Relaxed structures: YRuRhSn

Films of YRuRhSn with (110) faces were cut to different thicknesses. Each has the bulk's composition, and bare surfaces. The in-plane lattice was held at the bulk's, and all atoms relaxed.

YRuRhSn (F-43m), relaxed in PBEsol (GPAW):
{"group": "F-43m", "cell": {"a": 6.529}, "sites": [["Rh", "4d", 0.25, 0.25, 0.75], ["Ru", "4c", 0.25, 0.25, 0.25], ["Sn", "4b", 0, 0, 0.5], ["Y", "4a", 0, 0, 0]]}

The (110) surface of YRuRhSn (F-43m), 4.6 Å film, relaxed in r2SCAN (VASP):
8
Lattice="6.5808 0 0 0 4.6533 0 0 0 15.3098" pbc="T T F"
Y 3.3 2.327 6.219
Sn 6.569 2.327 6.523
Rh 1.421 0 6.742
Ru 5.162 0 6.786
Ru 1.871 2.327 8.524
Rh 4.712 2.327 8.567
Sn 3.279 0 8.786
Y 0.009 0 9.091

The (110) surface of YRuRhSn (F-43m), 4.6 Å film, relaxed in PBEsol (GPAW):
8
Lattice="6.529 0 0 0 4.6167 0 0 0 15.3098" pbc="T T F"
Y 3.273 2.308 6.221
Sn 6.514 2.308 6.519
Rh 1.417 0 6.745
Ru 5.119 0 6.8
Ru 1.854 2.308 8.51
Rh 4.681 2.308 8.565
Sn 3.25 0 8.791
Y 0.009 0 9.088

The (110) surface of YRuRhSn (F-43m), 6.9 Å film, relaxed in r2SCAN (VASP):
12
Lattice="6.5808 0 0 0 4.6533 0 0 0 17.6196" pbc="T T F"
Y 3.303 2.327 6.296
Sn 6.572 2.327 6.485
Rh 1.573 0 6.689
Ru 5.012 0 6.681
Sn 3.295 0 8.81
Y 6.576 0 8.81
Ru 1.739 2.327 8.81
Rh 4.826 2.327 8.81
Rh 1.573 0 10.931
Ru 5.012 0 10.939
Sn 6.572 2.327 11.135
Y 3.303 2.327 11.324

The (110) surface of YRuRhSn (F-43m), 6.9 Å film, relaxed in PBEsol (GPAW):
12
Lattice="6.529 0 0 0 4.6167 0 0 0 17.6196" pbc="T T F"
Y 3.279 2.308 6.304
Sn 6.521 2.308 6.505
Rh 1.564 0 6.694
Ru 4.967 0 6.696
Sn 3.265 0 8.81
Y 6.523 0 8.81
Ru 1.731 2.308 8.81
Rh 4.784 2.308 8.81
Rh 1.564 0 10.925
Ru 4.967 0 10.924
Sn 6.521 2.308 11.115
Y 3.279 2.308 11.315

The (110) surface of YRuRhSn (F-43m), 9.2 Å film, relaxed in r2SCAN (VASP):
16
Lattice="6.5808 0 0 0 4.6533 0 0 0 19.9293" pbc="T T F"
Y 3.303 2.327 6.281
Sn 6.573 2.327 6.414
Rh 1.506 0 6.661
Ru 5.065 0 6.659
Sn 3.291 0 8.736
Ru 1.689 2.327 8.684
Rh 4.903 2.327 8.718
Y 6.575 0 8.901
Y 3.285 2.327 11.029
Rh 1.613 0 11.211
Ru 4.979 0 11.246
Sn 0.001 2.327 11.193
Ru 1.774 2.327 13.271
Rh 4.796 2.327 13.268
Sn 3.282 0 13.516
Y 0.013 0 13.648

The (110) surface of YRuRhSn (F-43m), 9.2 Å film, relaxed in PBEsol (GPAW):
16
Lattice="6.529 0 0 0 4.6167 0 0 0 19.9293" pbc="T T F"
Y 3.28 2.308 6.305
Sn 6.521 2.308 6.437
Rh 1.502 0 6.683
Ru 5.02 0 6.688
Ru 1.677 2.308 8.693
Rh 4.861 2.308 8.726
Sn 3.263 0 8.76
Y 6.522 0 8.908
Y 3.257 2.308 11.021
Rh 1.597 0 11.203
Ru 4.941 0 11.236
Sn 6.527 2.308 11.169
Ru 1.755 2.308 13.241
Rh 4.767 2.308 13.246
Sn 3.256 0 13.492
Y 0.016 0 13.625
